Relaxed structures: CaCu2Al2

Films of CaCu2Al2 with (100) faces were cut to different thicknesses. Each has the bulk's composition, and bare surfaces. Indices refer to the conventional cell of the ordered crystal (I4/mmm). The in-plane lattice was held at the bulk's, and all atoms relaxed.

The (100) surface of CaCu2Al2 (I4/mmm), 4.1 Å film, relaxed in r2SCAN:
20
Lattice="20.4252 0 0 0 4.1755 0 0 0 15.0743" pbc="T T F"
Al 10.213 0 6.024
Ca 7.402 2.088 6.333
Ca 13.023 2.088 6.333
Al 3.712 2.088 6.401
Al 16.713 2.088 6.401
Cu 4.938 0 6.828
Cu 15.487 0 6.828
Cu 1.369 2.088 7.059
Cu 19.057 2.088 7.059
Al 0 0 7.263
Al 10.213 2.088 7.811
Cu 8.844 0 8.015
Cu 11.581 0 8.015
Cu 5.275 2.088 8.247
Cu 15.15 2.088 8.247
Ca 2.81 0 8.741
Al 6.5 0 8.673
Al 13.925 0 8.673
Ca 17.615 0 8.741
Al 0 2.088 9.051

The (100) surface of CaCu2Al2 (I4/mmm), 4.1 Å film, relaxed in PBEsol:
20
Lattice="20.3387 0 0 0 4.1488 0 0 0 15.0743" pbc="T T F"
Al 10.169 0 6.077
Al 3.693 2.074 6.37
Ca 7.408 2.074 6.408
Ca 12.93 2.074 6.408
Al 16.646 2.074 6.37
Cu 4.94 0 6.832
Cu 15.399 0 6.832
Cu 1.344 2.074 6.959
Cu 18.995 2.074 6.959
Al 0 0 7.08
Al 10.169 2.074 7.994
Cu 8.825 0 8.116
Cu 11.513 0 8.116
Cu 5.229 2.074 8.242
Cu 15.109 2.074 8.242
Ca 2.761 0 8.666
Al 6.477 0 8.705
Al 13.862 0 8.705
Ca 17.578 0 8.666
Al 0 2.074 8.997

The (100) surface of CaCu2Al2 (I4/mmm), 6.2 Å film, relaxed in r2SCAN:
30
Lattice="20.4252 0 0 0 4.1755 0 0 0 17.1485" pbc="T T F"
Cu 1.334 2.088 6.531
Al 3.816 2.088 6.453
Ca 7.546 2.088 6.484
Ca 12.879 2.088 6.484
Al 16.609 2.088 6.453
Cu 19.091 2.088 6.531
Al 0 0 6.646
Al 10.213 0 6.553
Cu 4.975 0 6.832
Cu 15.45 0 6.832
Ca 2.572 0 8.574
Al 6.526 0 8.574
Cu 8.853 0 8.574
Cu 11.573 0 8.574
Al 13.899 0 8.574
Ca 17.853 0 8.574
Al 0 2.088 8.574
Cu 5.144 2.088 8.574
Al 10.213 2.088 8.574
Cu 15.281 2.088 8.574
Cu 4.975 0 10.317
Cu 15.45 0 10.317
Al 0 0 10.502
Al 10.213 0 10.595
Cu 1.334 2.088 10.617
Cu 19.091 2.088 10.617
Al 3.816 2.088 10.695
Ca 7.546 2.088 10.665
Ca 12.879 2.088 10.665
Al 16.609 2.088 10.695

The (100) surface of CaCu2Al2 (I4/mmm), 6.2 Å film, relaxed in PBEsol:
30
Lattice="20.3387 0 0 0 4.1488 0 0 0 17.1485" pbc="T T F"
Al 10.169 0 6.533
Cu 1.317 2.074 6.525
Al 3.767 2.074 6.472
Ca 7.513 2.074 6.5
Ca 12.825 2.074 6.5
Al 16.572 2.074 6.472
Cu 19.022 2.074 6.525
Al 0 0 6.566
Cu 4.948 0 6.854
Cu 15.391 0 6.854
Ca 2.532 0 8.574
Al 6.523 0 8.574
Cu 8.833 0 8.574
Cu 11.505 0 8.574
Al 13.816 0 8.574
Ca 17.807 0 8.574
Al 0 2.074 8.574
Cu 5.123 2.074 8.574
Al 10.169 2.074 8.574
Cu 15.216 2.074 8.574
Cu 4.948 0 10.294
Cu 15.391 0 10.294
Al 0 0 10.582
Al 10.169 0 10.616
Cu 1.317 2.074 10.624
Ca 7.513 2.074 10.648
Ca 12.825 2.074 10.648
Cu 19.022 2.074 10.624
Al 3.767 2.074 10.677
Al 16.572 2.074 10.677

The (100) surface of CaCu2Al2 (I4/mmm), 8.3 Å film, relaxed in r2SCAN:
40
Lattice="20.4252 0 0 0 4.1755 0 0 0 19.2228" pbc="T T F"
Al 3.691 2.088 6.008
Al 16.735 2.088 6.008
Al 0 0 6.468
Cu 1.282 2.088 6.508
Cu 19.144 2.088 6.508
Cu 4.901 0 6.618
Cu 15.524 0 6.618
Ca 7.579 2.088 6.761
Ca 12.846 2.088 6.761
Al 10.213 0 6.965
Cu 5.023 2.088 7.993
Cu 15.402 2.088 7.993
Ca 2.617 0 8.406
Ca 17.809 0 8.406
Cu 8.5 0 8.737
Cu 11.925 0 8.737
Al 0 2.088 8.663
Al 10.213 2.088 8.747
Al 5.953 0 8.888
Al 14.473 0 8.888
Al 4.26 2.088 10.335
Al 16.165 2.088 10.335
Al 0 0 10.476
Cu 1.712 2.088 10.486
Cu 18.713 2.088 10.486
Al 10.213 0 10.56
Ca 7.596 2.088 10.817
Ca 12.829 2.088 10.817
Cu 5.189 0 11.23
Cu 15.236 0 11.23
Al 0 2.088 12.258
Ca 2.634 0 12.462
Ca 17.792 0 12.462
Cu 5.312 2.088 12.604
Cu 15.114 2.088 12.604
Cu 8.931 0 12.715
Cu 11.494 0 12.715
Al 10.213 2.088 12.755
Al 6.522 0 13.215
Al 13.903 0 13.215

The (100) surface of CaCu2Al2 (I4/mmm), 8.3 Å film, relaxed in PBEsol:
40
Lattice="20.3387 0 0 0 4.1488 0 0 0 19.2228" pbc="T T F"
Al 3.676 2.074 6.011
Al 16.663 2.074 6.011
Al 0 0 6.457
Cu 1.284 2.074 6.497
Cu 19.054 2.074 6.497
Cu 4.913 0 6.628
Cu 15.426 0 6.628
Ca 7.55 2.074 6.795
Ca 12.788 2.074 6.795
Al 10.169 0 6.975
Cu 5.002 2.074 8.002
Cu 15.336 2.074 8.002
Ca 2.612 0 8.391
Ca 17.726 0 8.391
Al 0 2.074 8.63
Cu 8.474 0 8.765
Cu 11.865 0 8.765
Al 10.169 2.074 8.777
Al 5.954 0 8.901
Al 14.385 0 8.901
Al 4.216 2.074 10.322
Al 16.123 2.074 10.322
Al 0 0 10.445
Cu 1.695 2.074 10.457
Cu 18.644 2.074 10.457
Al 10.169 0 10.593
Ca 7.557 2.074 10.832
Ca 12.782 2.074 10.832
Cu 5.167 0 11.221
Cu 15.172 0 11.221
Al 0 2.074 12.248
Ca 2.619 0 12.428
Ca 17.72 0 12.428
Cu 5.257 2.074 12.594
Cu 15.082 2.074 12.594
Cu 8.885 0 12.726
Cu 11.454 0 12.726
Al 10.169 2.074 12.765
Al 6.494 0 13.212
Al 13.845 0 13.212
